Relaxed structures: PrAsTe

Films of PrAsTe with (010) faces were cut to different thicknesses. Each has the bulk's composition, and bare surfaces. The in-plane lattice was held at the bulk's, and all atoms relaxed.

PrAsTe (Pnma), spin-polarized, relaxed in PBEsol (our DFT code):
{"group": "Pnma", "cell": {"a": 7.58, "b": 4.075, "c": 10.014}, "sites": [["As", "4c", 0.0944, 0.25, 0.5397], ["Pr", "4c", 0.2263, 0.25, 0.8445], ["Te", "4c", 0.0898, 0.25, 0.1518]]}

PrAsTe (Pnma), spin-polarized, relaxed in r2SCAN (VASP):
{"group": "Pnma", "cell": {"a": 7.813, "b": 4.131, "c": 10.261}, "sites": [["As", "4c", 0.0902, 0.25, 0.5383], ["Pr", "4c", 0.2261, 0.25, 0.8434], ["Te", "4c", 0.0888, 0.25, 0.1512]]}

The (010) surface of PrAsTe (Pnma), 4.1 Å film, spin-polarized, relaxed in PBEsol (our DFT code):
12
Lattice="10.0139 0 0 0 7.58 0 0 0 15.0367" pbc="T T F"
Te 6.098 2.884 5.913
Te 8.923 6.674 5.913
As 0.69 3.238 6.746
As 4.317 7.028 6.746
Pr 8.465 1.593 7.533
Pr 3.458 2.197 7.503
Pr 6.556 5.383 7.533
Pr 1.549 5.987 7.503
As 5.697 0.552 8.291
As 9.324 4.342 8.291
Te 1.091 0.906 9.124
Te 3.916 4.696 9.124
